Relaxed structures: HfSnO4

Biaxial strain was applied to HfSnO4 in the (001) plane. Positive strain is tensile. Indices refer to the conventional cell of the ordered crystal (Cmmm). On the tetragonal axes of the simpler crystal in which Sn and Hf aren't told apart, (001) is of the type {001}. The atoms and the rest of the lattice relaxed, so that the only stress is the imposed one.

HfSnO4 (Cmmm), +1% biaxial strain in the (001) plane, relaxed in PBE (VASP):
{"group": "Cmmm", "cell": {"a": 6.915, "b": 6.966, "c": 3.203}, "sites": [["Hf", "2c", 0, 0.5, 0.5], ["O", "4g", 0.1933, 0.5, 0], ["O", "4j", 0, 0.1954, 0.5], ["Sn", "2a", 0, 0, 0]]}

HfSnO4 (Cmmm), +2% biaxial strain in the (001) plane, relaxed in PBE (VASP):
{"group": "Cmmm", "cell": {"a": 6.984, "b": 7.035, "c": 3.186}, "sites": [["Hf", "2c", 0, 0.5, 0.5], ["O", "4g", 0.193, 0.5, 0], ["O", "4j", 0, 0.1953, 0.5], ["Sn", "2a", 0, 0, 0]]}

HfSnO4 (Cmmm), +3% biaxial strain in the (001) plane, relaxed in PBE (VASP):
{"group": "Cmmm", "cell": {"a": 7.052, "b": 7.104, "c": 3.17}, "sites": [["Hf", "2c", 0, 0.5, 0.5], ["O", "4g", 0.1925, 0.5, 0], ["O", "4j", 0, 0.1951, 0.5], ["Sn", "2a", 0, 0, 0]]}

HfSnO4 (Cmmm), +3% biaxial strain in the (001) plane, other dimensions held, relaxed in PBE (VASP):
{"group": "Cmmm", "cell": {"a": 7.052, "b": 7.104, "c": 3.223}, "sites": [["Hf", "2c", 0, 0.5, 0.5], ["O", "4g", 0.1913, 0.5, 0], ["O", "4j", 0, 0.1944, 0.5], ["Sn", "2a", 0, 0, 0]]}
